Trigonal Y4HfTi3O14 from first principles

This crystal was built from Y2Ti2O7 (Fd-3m) by replacing 25% of the Ti by Hf in an ordered pattern.

The geometry is from PBEsol (VASP, 520 eV cutoff) under symmetry constraints. Values from the machine-learned potential SevenNet-l3i5+D3(BJ) follow a separate relaxation.

Computing times, on virtual CPUs of a shared Intel Xeon server
Method | k-points | One run
PBEsol (VASP) | 3×3×3 | 3.8 min on 1 CPU
SevenNet-l3i5+D3(BJ) | n/a | 1.9 s on 1 CPU
One run is the wall time to compute the 22-atom cell from scratch, at fixed geometry with those k-points, plus any analysis of its bands, orbitals and charges, which differs between methods.

data_Y4HfTi3O14
_symmetry_space_group_name_H-M 'R-3m'
_symmetry_Int_Tables_number 166
_cell_length_a 7.166
_cell_length_b 7.166
_cell_length_c 17.571
_cell_angle_alpha 90
_cell_angle_beta 90
_cell_angle_gamma 120
loop_
_atom_site_label
_atom_site_fract_x
_atom_site_fract_y
_atom_site_fract_z
O1 0 0 0.3761
O2 0.1361 0.2723 0.1895
O3 0.2903 0.1452 0.056
Hf1 0 0 0
Ti1 0 0.5 0.5
Y1 0 0 0.5
Y2 0 0.5 0

Y has 8 O at 2.18 to 2.56 Å; Hf has 6 O at 2.05 Å; Ti has 6 O at 1.95 to 1.96 Å.

Property | Method and value
Band gap (eV) | PBEsol gives 2.96
Formation energy (eV/atom) | PBEsol gives −3.520, SevenNet-l3i5+D3(BJ) gives −3.448
Volume per atom (Å³) | PBEsol gives 11.84, SevenNet-l3i5+D3(BJ) gives 12.11
Bulk modulus (GPa) | PBEsol gives 195, SevenNet-l3i5+D3(BJ) gives 189
Harmonic-mean electron mass (m_e) | PBEsol gives 1.098
Long-wavelength refractive index | PBEsol gives 2.37
Shear modulus (GPa) | PBEsol gives 104, SevenNet-l3i5+D3(BJ) gives 93

In PBEsol the valence edge is mainly O p; the conduction edge is mainly Ti d. mBJ in the program VASP has no result, as it failed a test of convergence.

At 0 K, PBEsol finds it unstable, with imaginary vibration at the zone centre (down to 58i cm⁻¹).